Relaxed structures from a DFT study of interstitial Na in GeO2 (P42/mnm)

They can include metastable forms and reference structures, such as a clean host or a free molecule. Learned potentials proposed many of the starting structures, and made any amorphous part.

A periodic cell (Ge32NaO64, charge +1), relaxed in r2SCAN:
97
Lattice="0 8.8233 -5.7402 8.8233 0 -5.7402 -8.8233 0 -5.7402" pbc="T T T"
O 0.863 8.009 -15.833
Ge -0.009 4.448 -14.363
O 1.323 5.806 -14.351
O -1.31 7.459 -14.362
O 0.884 3.652 -12.937
O -0.872 5.277 -12.915
Ge -2.178 6.619 -12.919
Ge 2.214 6.638 -12.913
O -3.475 8.004 -12.949
O 0.887 8 -12.918
O 5.28 7.994 -12.925
O 1.128 1.612 -11.481
O -1.327 3.067 -11.481
O 3.078 3.081 -11.481
Ge -4.401 4.419 -11.48
Ge -0.002 4.44 -11.481
Ge 4.419 4.437 -11.481
O -3.075 5.792 -11.481
O 1.335 5.801 -11.481
O 5.735 5.788 -11.481
O -5.529 7.245 -11.481
O -1.328 7.487 -11.481
O 3.089 7.477 -11.481
O 7.437 7.466 -11.481
O 5.297 3.579 -10.057
O -0.926 0.855 -10.011
Ge -2.224 2.239 -10.043
Ge 2.179 2.314 -10.033
O -3.529 3.581 -10.047
O 0.884 3.652 -10.024
O -5.285 5.206 -10.023
O -0.873 5.277 -10.047
O 3.541 5.269 -10.04
Ge -6.581 6.546 -10.033
Ge -2.178 6.619 -10.043
Ge 2.214 6.638 -10.049
Ge 6.596 6.621 -10.034
O -3.475 8.004 -10.013
O 0.887 8 -10.043
O 5.28 7.994 -10.036
Ge -4.415 0.029 -8.611
Ge 0.015 0.003 -8.612
Ge 4.409 0.029 -8.611
O -3.091 1.399 -8.599
O 1.343 1.379 -8.633
O 5.733 1.399 -8.622
O -5.724 3.051 -8.61
O -1.327 3.08 -8.618
O 3.099 3.052 -8.611
O 7.496 3.08 -8.604
Ge -4.392 4.408 -8.598
Ge -0.01 4.449 -8.599
Ge 4.432 4.408 -8.624
O -3.075 5.778 -8.618
O 1.324 5.806 -8.61
O 5.748 5.778 -8.603
O -5.743 7.477 -8.631
O -1.309 7.459 -8.6
O 3.081 7.476 -8.591
O -0.856 0.863 -7.186
O 3.537 0.858 -7.178
Ge -2.171 2.236 -7.186
Ge 2.208 2.219 -7.174
Ge 6.6 2.24 -7.178
Ge -6.644 2.312 -7.188
O -3.526 3.58 -7.164
O 0.88 3.587 -7.182
O 5.294 3.581 -7.174
O 3.539 5.206 -7.198
O -5.282 5.269 -7.181
O -0.874 5.278 -7.165
Ge 2.242 6.547 -7.188
Ge -2.228 6.621 -7.187
O -5.265 0.847 -7.129
O 0.865 8.011 -7.128
Na -6.612 0.017 -5.736
Ge -4.197 0.003 -5.741
Ge 0.009 0.021 -5.741
Ge 4.415 0.012 -5.74
Ge 8.617 0.037 -5.741
O -3.014 1.391 -5.741
O 1.335 1.38 -5.741
O 5.751 1.369 -5.741
O -1.311 3.07 -5.741
O 3.086 3.056 -5.741
Ge 0.004 4.419 -5.741
O 1.345 5.774 -5.741
O -5.263 0.848 -4.352
O -0.856 0.863 -4.296
O 3.536 0.858 -4.303
Ge -2.171 2.236 -4.295
Ge 2.209 2.219 -4.307
O 0.881 3.587 -4.299
O -0.874 5.278 -4.317
Ge 0.016 0.003 -2.869
O 1.343 1.38 -2.849
O -0.925 0.855 -1.47

A periodic cell (Ge78NaO156, charge +1), relaxed in r2SCAN:
235
Lattice="0 13.235 2.8701 -13.235 0 2.8701 8.8233 4.4117 11.4803" pbc="T T T"
O -5.271 0.862 1.432
Ge -2.237 2.241 1.439
O -0.884 5.289 1.439
O -0.927 0.854 1.463
O 1.341 1.364 2.842
O -7.424 1.381 2.87
O -3.081 1.37 2.873
O -5.743 3.083 2.87
O -1.351 3.076 2.867
Ge -8.805 4.431 2.869
Ge -4.406 4.427 2.875
Ge -0.02 4.445 2.883
O -7.466 5.764 2.869
O -3.069 5.767 2.872
O 1.336 5.78 2.877
O -5.754 7.471 2.868
O -1.357 7.473 2.872
Ge -0.019 8.807 2.871
O -3.081 10.156 2.871
O -9.673 0.845 4.254
Ge -6.587 2.235 4.319
Ge -2.204 2.211 4.306
Ge 2.196 2.212 4.303
Ge -11.066 2.314 4.316
O -12.38 3.638 4.322
O -7.954 3.56 4.303
O -3.547 3.561 4.308
O 0.855 3.561 4.3
O -9.682 5.266 4.306
O -5.263 5.27 4.313
O -0.867 5.278 4.318
Ge -11.029 6.619 4.305
Ge -6.601 6.61 4.309
Ge -2.212 6.618 4.311
Ge 2.209 6.616 4.309
O -7.94 7.948 4.302
O -3.551 7.96 4.305
O 0.86 7.97 4.308
O -9.68 9.6 4.288
O -5.263 9.663 4.311
O -0.869 9.676 4.305
Ge -6.588 10.998 4.302
Ge -2.235 11.002 4.319
O -3.554 12.377 4.308
O 0.847 12.395 4.256
O -7.482 1.365 5.731
O -10.16 3.072 5.743
O -1.344 3.064 5.741
O 3.062 3.063 5.736
Ge -8.808 4.423 5.743
Ge -4.397 4.415 5.749
Ge 0.002 4.41 5.746
O -7.462 5.755 5.744
O -3.062 5.76 5.749
O 1.343 5.758 5.741
O -10.158 7.46 5.741
O -5.746 7.464 5.747
O -1.352 7.473 5.745
O 3.073 7.457 5.749
Ge -8.796 8.789 5.741
Ge -4.404 8.801 5.746
Ge -0.013 8.811 5.743
O -11.894 10.152 5.74
O -7.472 10.162 5.742
O 1.333 10.168 5.742
O -9.954 11.637 5.74
O -5.752 11.88 5.741
O -1.342 11.874 5.731
Na -11.032 13.237 5.745
Ge -8.606 13.224 5.739
Ge -4.409 13.242 5.741
Ge 0.003 13.228 5.733
O -5.747 3.073 5.753
O -3.073 10.162 5.752
Ge -6.618 2.207 7.179
O -7.961 3.556 7.177
O -3.545 3.554 7.185
O 0.858 3.553 7.18
O 5.271 3.553 7.179
O -9.679 5.267 7.175
O -5.259 5.265 7.185
O -0.858 5.266 7.183
O 3.548 5.263 7.176
Ge -6.6 6.604 7.184
Ge -2.2 6.611 7.184
Ge 2.202 6.612 7.177
O -7.939 7.947 7.181
O -3.545 7.956 7.184
O 0.857 7.964 7.175
O -9.681 9.6 7.192
O -5.261 9.663 7.177
O -0.862 9.679 7.175
O 3.549 9.679 7.162
Ge -10.995 10.925 7.185
Ge -6.586 11 7.181
Ge -2.202 11.031 7.179
Ge 2.209 11.031 7.17
O -7.899 12.386 7.203
O -3.548 12.381 7.172
O 0.868 12.386 7.161
O -5.271 14.096 7.178
O -0.856 14.094 7.162
O -5.754 3.064 8.614
O -1.343 3.061 8.616
O 3.061 3.063 8.612
Ge -8.823 4.411 8.612
Ge -4.405 4.407 8.621
Ge 0 4.408 8.617
Ge 4.406 4.412 8.61
O -7.469 5.753 8.618
O -3.062 5.757 8.622
O 1.341 5.758 8.614
O 5.743 5.773 8.61
O -5.748 7.469 8.62
O -1.345 7.472 8.619
O 3.061 7.476 8.61
Ge -8.804 8.792 8.621
Ge -4.401 8.816 8.616
Ge 0 8.825 8.611
Ge 4.4 8.834 8.604
O -7.477 10.167 8.605
O -3.063 10.174 8.611
O 1.345 10.177 8.602
O -10.169 11.878 8.58
O -5.743 11.877 8.611
O -1.343 11.891 8.607
O 3.062 11.892 8.599
Ge -4.407 13.237 8.611
Ge -0.002 13.241 8.602
Ge 4.405 13.242 8.601
Ge -8.829 13.25 8.602
O -3.062 14.586 8.608
O 1.342 14.588 8.604
O 3.546 5.269 10.049
Ge 2.201 6.619 10.042
Ge 6.585 6.65 10.04
O 0.86 7.971 10.046
O 5.26 7.987 10.043
O -5.278 9.688 10.035
O -0.858 9.685 10.045
O 3.544 9.694 10.037
Ge -6.625 11.038 10.039
Ge -2.204 11.037 10.044
Ge 2.199 11.038 10.037
O -7.973 12.387 10.031
O -3.549 12.387 10.045
O 0.856 12.383 10.037
O 5.258 12.385 10.037
O -9.697 14.093 10.029
O -5.271 14.097 10.043
O -0.859 14.095 10.041
O 3.544 14.096 10.036
Ge -2.204 15.44 10.047
Ge 2.203 15.444 10.044
O -3.538 3.556 10.062
O 0.855 3.556 10.058
O -5.262 5.263 10.06
O -0.869 5.263 10.059
Ge -6.609 6.611 10.052
Ge -2.211 6.618 10.051
O -7.957 7.962 10.056
O -3.55 7.971 10.057
Ge -4.406 4.399 11.49
Ge -0.004 4.421 11.487
Ge 4.407 4.409 11.48
Ge 8.604 4.427 11.481
O -3.068 5.771 11.51
O 1.341 5.776 11.49
O 5.75 5.77 11.48
O -5.758 7.483 11.486
O -1.335 7.481 11.479
O 3.072 7.488 11.468
O 7.471 7.488 11.479
Ge 0.012 8.838 11.478
Ge 4.403 8.848 11.474
Ge -4.431 8.857 11.469
O -7.488 10.181 11.471
O -3.074 10.192 11.472
O 1.352 10.176 11.476
O 5.745 10.185 11.474
O -5.767 11.896 11.473
O -1.344 11.891 11.479
O 3.062 11.889 11.472
Ge -4.413 13.239 11.479
Ge -0.002 13.239 11.475
Ge 4.396 13.235 11.472
O -7.481 14.586 11.478
O -3.062 14.586 11.485
O 1.343 14.585 11.479
O 5.747 14.577 11.469
O -5.337 5.264 12.888
Ge 2.233 6.648 12.902
Ge -2.242 6.724 12.906
O -3.555 8.049 12.898
O 0.868 7.974 12.916
O 5.262 7.987 12.909
O -5.296 9.703 12.909
O -0.861 9.679 12.913
O 3.551 9.69 12.916
Ge -6.635 11.045 12.907
Ge -2.211 11.033 12.912
Ge 2.212 11.032 12.91
Ge 6.601 11.04 12.912
O -3.556 12.382 12.916
O 0.867 12.372 12.903
O 5.262 12.38 12.908
O -5.275 14.094 12.914
O -0.855 14.088 12.921
O 3.547 14.089 12.913
O 7.954 14.089 12.918
Ge -6.618 15.443 12.913
Ge -2.196 15.437 12.917
Ge 2.202 15.439 12.915
Ge 6.587 15.415 12.903
O 5.269 16.789 12.913
O -0.85 5.252 12.966
Ge -4.44 8.861 14.349
O -5.773 11.895 14.347
O -1.337 11.869 14.343
Ge -4.427 13.227 14.348
Ge 0.019 13.205 14.338
Ge 4.406 13.224 14.346
O -3.075 14.578 14.348
O 3.08 16.28 14.348
O -3.284 6.013 14.351
O -1.342 7.497 14.351
O -3.078 10.189 14.35
O 1.35 14.573 14.354
O -5.753 16.284 14.361
O -1.342 16.285 14.378
O 7.424 16.269 14.351
O -3.553 12.383 15.785
Ge -2.17 15.336 15.776
O -3.562 16.805 15.837
O 0.925 16.795 15.758

A periodic cell (Ge32NaO64, charge +1), relaxed in r2SCAN:
97
Lattice="0 8.8233 -5.7402 8.8233 0 -5.7402 -8.8233 0 -5.7402" pbc="T T T"
O 0.68 7.824 -15.796
O 1.346 5.734 -14.328
O -1.377 7.472 -14.34
Ge -0.025 8.796 -14.348
O 0.851 3.584 -12.928
O -0.872 5.275 -12.919
Ge -2.205 6.602 -12.913
Ge 2.214 6.637 -12.921
O 5.241 7.95 -12.929
O -3.527 7.967 -12.941
O 0.859 7.968 -12.921
O 1.198 1.53 -11.473
O -1.342 3.064 -11.475
O 3.053 3.111 -11.502
Ge -0.01 4.432 -11.492
Ge 4.417 4.433 -11.484
O -3.074 5.764 -11.475
O 1.345 5.771 -11.491
O 5.744 5.757 -11.476
O -5.614 7.296 -11.474
O -1.355 7.488 -11.485
O 3.065 7.483 -11.484
O 7.395 7.475 -11.5
Ge 8.64 8.822 -11.492
O -3.552 3.543 -10.052
O 5.265 3.547 -10.052
O -0.865 5.284 -10.051
Ge 2.201 6.618 -10.05
O -0.907 0.852 -10.024
Ge -2.229 2.215 -10.044
Ge 2.198 2.387 -10.034
O 0.854 3.634 -10.028
O -5.27 5.192 -10.028
O 3.541 5.266 -10.043
Ge -6.615 6.44 -10.038
Ge -2.187 6.612 -10.044
Ge 6.597 6.612 -10.036
O -3.509 7.975 -10.024
O 0.862 7.964 -10.044
O 5.257 7.967 -10.037
O 1.391 1.313 -8.682
O -5.807 7.512 -8.683
Ge 4.432 0.029 -8.607
O -3.089 1.366 -8.594
O -5.745 3.038 -8.599
O -1.35 3.079 -8.625
O 3.062 3.094 -8.587
O 7.476 3.078 -8.609
Ge -4.395 4.378 -8.597
Ge -0.02 4.448 -8.597
Ge 4.427 4.415 -8.615
Ge 8.804 4.411 -8.615
O -3.067 5.747 -8.625
O 5.754 5.749 -8.609
O 1.329 5.788 -8.599
O -1.327 7.461 -8.594
O 3.061 7.48 -8.607
Ge 0.016 8.814 -8.607
O -0.833 0.877 -7.189
O 3.549 0.859 -7.181
Ge -6.648 2.232 -7.18
Ge -2.173 2.225 -7.19
Ge 2.193 2.189 -7.18
Ge 6.613 2.225 -7.172
O 0.839 3.533 -7.194
O -3.541 3.554 -7.162
O 5.28 3.552 -7.178
O 3.556 5.243 -7.189
O -5.256 5.293 -7.194
O -0.875 5.272 -7.163
Ge -2.243 6.601 -7.191
Ge 2.231 6.595 -7.18
O -5.309 0.814 -7.104
O 0.893 8.013 -7.104
Ge -4.232 0.006 -5.751
O -2.987 1.352 -5.759
O 3.062 3.055 -5.75
Ge 4.417 4.396 -5.752
O 1.353 5.714 -5.764
Ge -0.002 0.004 -5.738
Ge 4.41 -0.001 -5.738
O 1.343 1.343 -5.743
O 5.762 1.339 -5.745
O -1.337 3.07 -5.736
Ge -0.01 4.393 -5.744
Na -6.618 0.001 -5.036
O -0.85 0.86 -4.297
O 3.545 0.862 -4.303
O -5.095 1.003 -4.315
Ge -2.189 2.215 -4.296
Ge 2.206 2.208 -4.31
O 0.866 3.56 -4.302
O -0.858 5.279 -4.312
Ge 4.392 0.012 -2.867
O 1.347 1.347 -2.867
O -3.039 1.355 -2.859
O -0.889 0.86 -1.461

A periodic cell (Ge32NaO64, charge +1), relaxed in HSE06:
97
Lattice="0 8.8233 -5.7402 8.8233 0 -5.7402 -8.8233 0 -5.7402" pbc="T T T"
O 0.841 8.007 -15.835
O 1.343 5.795 -14.357
O -1.329 7.467 -14.362
O 0.866 3.653 -12.938
O -0.862 5.286 -12.918
Ge -2.175 6.618 -12.918
Ge 2.216 6.641 -12.916
O -3.483 7.998 -12.937
O 0.876 7.997 -12.923
O 5.263 7.992 -12.928
O 1.156 1.617 -11.481
O -1.343 3.076 -11.481
O 3.07 3.097 -11.481
Ge -4.393 4.41 -11.481
Ge -0.008 4.447 -11.481
Ge 4.424 4.442 -11.481
O -3.057 5.782 -11.481
O 1.347 5.801 -11.481
O 5.747 5.784 -11.481
O -5.557 7.239 -11.481
O -1.332 7.485 -11.481
O 3.075 7.484 -11.481
O 7.414 7.469 -11.481
O 5.288 3.577 -10.056
O -0.918 0.86 -10.025
Ge -2.226 2.239 -10.045
Ge 2.17 2.33 -10.037
O -3.539 3.572 -10.043
O 0.866 3.653 -10.023
O -5.266 5.204 -10.023
O -0.862 5.286 -10.044
O 3.556 5.275 -10.042
Ge -6.57 6.528 -10.038
Ge -2.175 6.618 -10.044
Ge 2.215 6.641 -10.046
Ge 6.589 6.62 -10.03
O -3.483 7.997 -10.024
O 0.876 7.997 -10.038
O 5.264 7.992 -10.034
Ge -4.417 0.03 -8.603
Ge 0.016 0.004 -8.618
Ge 4.407 0.03 -8.618
O -3.072 1.391 -8.599
O 1.35 1.386 -8.637
O 5.752 1.391 -8.622
O -5.743 3.063 -8.604
O -1.336 3.082 -8.619
O 3.08 3.063 -8.617
O 7.488 3.082 -8.602
Ge -4.39 4.409 -8.595
Ge -0.011 4.45 -8.595
Ge 4.434 4.409 -8.627
Ge 8.812 4.449 -8.626
O -3.065 5.775 -8.619
O 1.343 5.795 -8.605
O 5.758 5.775 -8.602
O -5.751 7.472 -8.636
O -1.328 7.468 -8.6
O 3.072 7.471 -8.585
O -0.841 0.866 -7.188
O 3.546 0.861 -7.183
Ge -2.166 2.237 -7.191
Ge 2.207 2.217 -7.176
Ge 6.597 2.239 -7.176
Ge -6.654 2.329 -7.184
O -3.535 3.577 -7.166
O 0.866 3.583 -7.18
O 5.285 3.572 -7.178
O 3.557 5.204 -7.198
O -5.267 5.275 -7.18
O -0.865 5.281 -7.166
Ge 2.253 6.529 -7.183
Ge -2.234 6.62 -7.192
O -5.242 0.85 -7.126
O 0.841 8.007 -7.127
Na -6.611 0.017 -5.738
Ge -4.173 0.017 -5.741
Ge 0.012 0.019 -5.741
Ge 4.41 0.015 -5.741
Ge 8.595 0.017 -5.741
O -2.992 1.388 -5.741
O 1.348 1.374 -5.741
O 5.754 1.372 -5.74
O -1.324 3.074 -5.741
O 3.075 3.056 -5.741
Ge -0.001 4.416 -5.741
O 1.352 5.76 -5.741
O -5.241 0.85 -4.355
O -0.841 0.866 -4.294
O 3.546 0.861 -4.299
Ge -2.166 2.237 -4.29
Ge 2.207 2.217 -4.305
O 0.867 3.583 -4.301
O -0.865 5.281 -4.316
Ge 0.016 0.005 -2.863
O 1.35 1.386 -2.845
O -0.918 0.86 -1.457

A periodic cell (Ge32NaO64, net moment 1 μB), relaxed in HSE06:
97
Lattice="0 8.8233 -5.7402 8.8233 0 -5.7402 -8.8233 0 -5.7402" pbc="T T T"
O 0.848 8.003 -15.829
O 1.339 5.793 -14.354
O -1.322 7.466 -14.361
O 0.869 3.65 -12.939
O -0.865 5.284 -12.918
Ge -2.175 6.618 -12.918
Ge 2.215 6.641 -12.915
O -3.477 7.997 -12.942
O 0.878 7.996 -12.921
O 5.27 7.992 -12.925
O 1.148 1.613 -11.481
O -1.338 3.075 -11.481
O 3.072 3.1 -11.481
Ge -4.395 4.413 -11.481
Ge -0.006 4.445 -11.481
Ge 4.423 4.442 -11.481
O -3.062 5.782 -11.481
O 1.345 5.798 -11.481
O 5.745 5.785 -11.481
O -5.548 7.244 -11.481
O -1.329 7.486 -11.481
O 3.079 7.483 -11.481
O 7.421 7.471 -11.481
O 5.291 3.576 -10.057
O -0.924 0.86 -10.02
Ge -2.226 2.24 -10.044
Ge 2.174 2.324 -10.034
O -3.536 3.574 -10.044
O 0.868 3.65 -10.023
O -5.269 5.208 -10.023
O -0.865 5.284 -10.044
O 3.553 5.276 -10.041
Ge -6.575 6.534 -10.036
Ge -2.175 6.618 -10.044
Ge 2.215 6.641 -10.047
Ge 6.592 6.621 -10.03
O -3.477 7.997 -10.02
O 0.878 7.996 -10.041
O 5.27 7.992 -10.036
Ge -4.417 0.029 -8.605
Ge 0.016 0.005 -8.616
Ge 4.406 0.029 -8.616
O -3.078 1.392 -8.601
O 1.345 1.385 -8.632
O 5.745 1.391 -8.62
O -5.739 3.065 -8.608
O -1.334 3.083 -8.619
O 3.084 3.065 -8.614
O 7.49 3.083 -8.603
Ge -4.39 4.409 -8.595
Ge -0.011 4.449 -8.595
Ge 4.434 4.409 -8.626
Ge 8.812 4.449 -8.627
O -3.067 5.774 -8.619
O 1.339 5.793 -8.608
O 5.756 5.774 -8.603
O -5.746 7.472 -8.632
O -1.322 7.466 -8.601
O 3.077 7.472 -8.59
O -0.847 0.866 -7.185
O 3.544 0.862 -7.18
Ge -2.169 2.236 -7.191
Ge 2.207 2.217 -7.175
Ge 6.597 2.24 -7.177
Ge -6.649 2.324 -7.187
O -3.532 3.576 -7.165
O 0.87 3.581 -7.18
O 5.288 3.574 -7.177
O 3.554 5.208 -7.199
O -5.271 5.276 -7.18
O -0.868 5.282 -7.165
Ge 2.248 6.534 -7.186
Ge -2.231 6.621 -7.192
O -5.249 0.855 -7.132
O 0.848 8.003 -7.133
Na -6.612 0.017 -5.739
Ge -4.178 0.006 -5.741
Ge 0.011 0.02 -5.741
Ge 4.411 0.015 -5.741
Ge 8.601 0.029 -5.741
O -2.999 1.387 -5.741
O 1.344 1.374 -5.741
O 5.751 1.372 -5.741
O -1.322 3.073 -5.74
O 3.077 3.059 -5.741
Ge 0 4.416 -5.741
O 1.35 5.757 -5.741
O -5.248 0.855 -4.348
O -0.847 0.866 -4.296
O 3.545 0.861 -4.301
Ge -2.169 2.236 -4.29
Ge 2.207 2.217 -4.306
O 0.87 3.581 -4.301
O -0.868 5.282 -4.317
Ge 0.016 0.005 -2.866
O 1.345 1.385 -2.85
O -0.923 0.861 -1.462

A periodic cell (Ge32NaO64, charge +1), relaxed in DD-RSH-CAM:
97
Lattice="0 8.8233 -5.7402 8.8233 0 -5.7402 -8.8233 0 -5.7402" pbc="T T T"
O 0.828 8.017 -15.837
O 1.354 5.788 -14.359
O -1.342 7.472 -14.364
O 0.85 3.655 -12.934
O -0.854 5.295 -12.922
Ge -2.176 6.62 -12.916
Ge 2.217 6.642 -12.919
O -3.494 7.99 -12.93
O 0.869 7.994 -12.926
O 5.253 7.988 -12.927
O 1.19 1.633 -11.481
O -1.356 3.085 -11.481
O 3.066 3.11 -11.481
Ge -4.385 4.401 -11.481
Ge 4.424 4.443 -11.481
Ge -0.016 4.457 -11.481
O -3.045 5.772 -11.481
O 1.356 5.801 -11.481
O 5.755 5.779 -11.481
O -5.591 7.225 -11.481
O -1.337 7.487 -11.481
O 3.064 7.49 -11.481
O 7.399 7.469 -11.481
O 5.281 3.575 -10.055
O -0.907 0.868 -10.031
Ge -2.225 2.237 -10.045
Ge 2.161 2.344 -10.04
O -3.547 3.562 -10.041
O 0.85 3.655 -10.027
O -5.251 5.202 -10.027
O -0.854 5.295 -10.04
O 3.569 5.28 -10.041
Ge -6.562 6.513 -10.04
Ge -2.176 6.621 -10.046
Ge 2.217 6.642 -10.043
Ge 6.585 6.618 -10.028
O -3.494 7.989 -10.031
O 0.869 7.994 -10.035
O 5.253 7.989 -10.034
Ge -4.416 0.027 -8.6
Ge 0.015 0.007 -8.621
Ge 4.407 0.027 -8.621
O -3.059 1.385 -8.597
O 1.358 1.388 -8.639
O 5.765 1.385 -8.624
O -5.754 3.07 -8.603
O -1.342 3.085 -8.62
O 3.069 3.07 -8.619
O 7.481 3.085 -8.602
Ge -4.389 4.408 -8.593
Ge -0.011 4.45 -8.593
Ge 4.434 4.408 -8.627
Ge 8.812 4.45 -8.628
O -3.058 5.772 -8.62
O 1.353 5.788 -8.603
O 5.765 5.773 -8.602
O -5.759 7.47 -8.639
O -1.342 7.472 -8.598
O 3.065 7.47 -8.583
O -0.831 0.869 -7.187
O 3.553 0.863 -7.186
Ge -2.162 2.24 -7.194
Ge 2.206 2.216 -7.178
Ge 6.599 2.237 -7.177
Ge -6.662 2.344 -7.181
O -3.542 3.575 -7.166
O 0.854 3.578 -7.18
O 5.277 3.562 -7.18
O 3.572 5.203 -7.195
O -5.254 5.28 -7.18
O -0.859 5.283 -7.167
Ge 2.261 6.514 -7.181
Ge -2.239 6.618 -7.193
O -5.229 0.841 -7.124
O 0.828 8.017 -7.124
Na -6.612 0.018 -5.739
Ge -4.166 0.034 -5.741
Ge 0.015 0.018 -5.741
Ge 4.408 0.017 -5.741
Ge 8.59 0.001 -5.741
O -2.976 1.39 -5.741
O 1.359 1.368 -5.741
O 5.759 1.372 -5.741
O -1.333 3.079 -5.741
O 3.067 3.056 -5.741
Ge -0.002 4.414 -5.741
O 1.355 5.748 -5.741
O -5.228 0.84 -4.357
O -0.831 0.869 -4.295
O 3.553 0.863 -4.295
Ge -2.162 2.24 -4.287
Ge 2.206 2.216 -4.303
O 0.854 3.578 -4.301
O -0.859 5.283 -4.315
Ge 0.015 0.007 -2.861
O 1.358 1.387 -2.843
O -0.907 0.868 -1.45

A periodic cell (Ge32NaO64, net moment 1 μB), relaxed in DD-RSH-CAM:
97
Lattice="0 8.8233 -5.7402 8.8233 0 -5.7402 -8.8233 0 -5.7402" pbc="T T T"
O 0.836 8.012 -15.834
O 1.351 5.785 -14.356
O -1.337 7.472 -14.364
O 0.854 3.649 -12.935
O -0.856 5.293 -12.92
Ge -2.175 6.619 -12.918
Ge 2.218 6.641 -12.917
O -3.488 7.989 -12.937
O 0.872 7.992 -12.923
O 5.258 7.989 -12.926
O 1.177 1.623 -11.481
O -1.352 3.085 -11.481
O 3.068 3.109 -11.481
Ge -4.388 4.405 -11.481
Ge 4.424 4.442 -11.481
Ge -0.013 4.452 -11.481
O -3.048 5.773 -11.481
O 1.353 5.798 -11.481
O 5.753 5.778 -11.481
O -5.579 7.235 -11.481
O -1.333 7.485 -11.481
O 3.068 7.49 -11.481
O 7.407 7.471 -11.481
O 5.284 3.573 -10.054
O -0.913 0.869 -10.025
Ge -2.226 2.238 -10.044
Ge 2.167 2.337 -10.038
O -3.544 3.565 -10.041
O 0.854 3.65 -10.026
O -5.254 5.208 -10.026
O -0.856 5.293 -10.041
O 3.566 5.28 -10.042
Ge -6.568 6.521 -10.038
Ge -2.175 6.62 -10.044
Ge 2.218 6.641 -10.044
Ge 6.587 6.62 -10.03
O -3.488 7.989 -10.025
O 0.872 7.992 -10.039
O 5.259 7.989 -10.035
Ge -4.418 0.029 -8.603
Ge 0.017 0.005 -8.619
Ge 4.406 0.029 -8.619
O -3.063 1.386 -8.598
O 1.353 1.387 -8.634
O 5.76 1.385 -8.624
O -5.751 3.072 -8.606
O -1.341 3.086 -8.618
O 3.072 3.072 -8.616
O 7.483 3.086 -8.603
Ge -4.391 4.409 -8.594
Ge -0.01 4.448 -8.594
Ge 4.433 4.41 -8.627
Ge 8.813 4.448 -8.627
O -3.06 5.771 -8.618
O 1.351 5.785 -8.606
O 5.763 5.771 -8.603
O -5.753 7.471 -8.634
O -1.337 7.472 -8.598
O 3.07 7.471 -8.587
O -0.836 0.868 -7.186
O 3.55 0.865 -7.183
Ge -2.165 2.238 -7.192
Ge 2.205 2.217 -7.177
Ge 6.597 2.238 -7.177
Ge -6.656 2.336 -7.183
O -3.54 3.573 -7.167
O 0.857 3.578 -7.18
O 5.279 3.565 -7.18
O 3.569 5.208 -7.195
O -5.257 5.28 -7.179
O -0.861 5.285 -7.167
Ge 2.256 6.522 -7.184
Ge -2.236 6.62 -7.191
O -5.237 0.846 -7.127
O 0.836 8.011 -7.127
Na -6.612 0.017 -5.739
Ge -4.169 0.019 -5.741
Ge 0.013 0.017 -5.741
Ge 4.409 0.017 -5.741
Ge 8.592 0.015 -5.741
O -2.984 1.387 -5.741
O 1.354 1.367 -5.741
O 5.756 1.373 -5.741
O -1.33 3.08 -5.741
O 3.07 3.06 -5.741
Ge -0.001 4.416 -5.741
O 1.354 5.749 -5.741
O -5.237 0.846 -4.354
O -0.836 0.868 -4.295
O 3.55 0.865 -4.298
Ge -2.164 2.238 -4.29
Ge 2.205 2.217 -4.304
O 0.857 3.578 -4.302
O -0.861 5.285 -4.314
Ge 0.017 0.005 -2.862
O 1.352 1.387 -2.847
O -0.912 0.869 -1.456
